Relaxed structures: FePt3

In FePt3, one Pt atom in 24 was replaced by As or Pb. All runs used one cell of 32 atoms, in which the atoms and the lattice relaxed.

As substituting for Pt in FePt3 (Pm-3m), 1 in 24, spin-polarized, not the ground state, relaxed in r2SCAN:
{"group": "P4/mmm", "cell": {"a": 7.829, "c": 7.7}, "sites": [["As", "1a", 0, 0, 0], ["Fe", "4j", 0.2589, 0.2589, 0], ["Fe", "4k", 0.2493, 0.2493, 0.5], ["Pt", "1b", 0, 0, 0.5], ["Pt", "1c", 0.5, 0.5, 0], ["Pt", "1d", 0.5, 0.5, 0.5], ["Pt", "2e", 0, 0.5, 0.5], ["Pt", "2f", 0, 0.5, 0], ["Pt", "8s", 0, 0.2488, 0.2445], ["Pt", "8t", 0.2495, 0.5, 0.2515]]}

As substituting for Pt in FePt3 (Pm-3m), 1 in 24, spin-polarized, not the ground state, relaxed in PBEsol:
{"group": "P4/mmm", "cell": {"a": 7.743, "c": 7.679}, "sites": [["As", "1a", 0, 0, 0], ["Fe", "4j", 0.2578, 0.2578, 0], ["Fe", "4k", 0.2489, 0.2489, 0.5], ["Pt", "1b", 0, 0, 0.5], ["Pt", "1c", 0.5, 0.5, 0], ["Pt", "1d", 0.5, 0.5, 0.5], ["Pt", "2e", 0, 0.5, 0.5], ["Pt", "2f", 0, 0.5, 0], ["Pt", "8s", 0, 0.249, 0.2453], ["Pt", "8t", 0.2494, 0.5, 0.2516]]}

Pb substituting for Pt in FePt3 (Pm-3m), 1 in 24, spin-polarized, not the ground state, relaxed in r2SCAN:
{"group": "P4/mmm", "cell": {"a": 7.85, "c": 7.777}, "sites": [["Fe", "4j", 0.2629, 0.2629, 0], ["Fe", "4k", 0.2496, 0.2496, 0.5], ["Pb", "1a", 0, 0, 0], ["Pt", "1b", 0, 0, 0.5], ["Pt", "1c", 0.5, 0.5, 0], ["Pt", "1d", 0.5, 0.5, 0.5], ["Pt", "2e", 0, 0.5, 0.5], ["Pt", "2f", 0, 0.5, 0], ["Pt", "8s", 0, 0.2533, 0.2527], ["Pt", "8t", 0.25, 0.5, 0.2519]]}

Pb substituting for Pt in FePt3 (Pm-3m), 1 in 24, spin-polarized, not the ground state, relaxed in PBEsol:
{"group": "P4/mmm", "cell": {"a": 7.767, "c": 7.745}, "sites": [["Fe", "4j", 0.261, 0.261, 0], ["Fe", "4k", 0.2497, 0.2497, 0.5], ["Pb", "1a", 0, 0, 0], ["Pt", "1b", 0, 0, 0.5], ["Pt", "1c", 0.5, 0.5, 0], ["Pt", "1d", 0.5, 0.5, 0.5], ["Pt", "2e", 0, 0.5, 0.5], ["Pt", "2f", 0, 0.5, 0], ["Pt", "8s", 0, 0.2534, 0.2529], ["Pt", "8t", 0.2499, 0.5, 0.2515]]}
